BaCaYBiO6 (F-43m)

BaCaYBiO6 was modelled from BaCaYSbO6 (F-43m) by replacing Sb by Bi.

How was it computed?
GPAW relaxed the cell in PBE, with GPAW's PBE PAW data sets, plane waves to 800 eV, Gaussian smearing of 0.02 eV. That geometry also served for the hybrid HSE06@PBE (GPAW) and r2SCAN (VASP). A copy was also relaxed with the machine-learned potential MACE-MPA-0.

Computing times, on virtual CPUs of a shared server
Method | k-points | One run
PBE (GPAW) | 5×5×5 | 2.9 min on 2 CPUs
r2SCAN (VASP) | 5×5×5 | not given
HSE06@PBE (GPAW) | 3×3×3 | 1.9 min on 4 CPUs
MACE-MPA-0 | n/a | under 1 s on 1 CPU
One run is the wall time to compute the 10-atom cell from scratch, at fixed geometry with those k-points, plus any analysis of its bands, orbitals and charges, which differs between methods.

A machine-learned potential finds that this structure, once disturbed, distorts and gains at least 107 meV per atom. Spin-orbit coupling is left out of the properties listed below, though the crystal holds Bi.

Where are the atoms?
{"space_group": "F-43m (No. 216)", "abc_angstrom": [8.58, 8.58, 8.58], "angles": [90, 90, 90], "sites": [["O", "24f", 0, 0, 0.2441], ["Ca", "4d", 0.25, 0.25, 0.75], ["Y", "4b", 0, 0, 0.5], ["Bi", "4a", 0, 0, 0], ["Ba", "4c", 0.25, 0.25, 0.25]]}

Y has 6 O at 2.20 Å; Bi has 6 O at 2.09 Å.

What does the calculation predict?
Band gap (eV): PBE gives 2.23, HSE06@PBE gives 3.74, r2SCAN gives 2.66
Formation energy (eV/atom): PBE gives −2.306, MACE-MPA-0 gives −2.441
Volume per atom (Å³): PBE gives 15.79, MACE-MPA-0 gives 16.08
Harmonic-mean electron mass (m_e): PBE gives 0.388

In PBE the gap is direct; the valence edge is mainly O p; the conduction edge is mainly O p and Bi s.

What is known of its stability?
At 0 K, MACE-MPA-0 finds it unstable, with imaginary vibration at the zone centre (down to 199i cm⁻¹).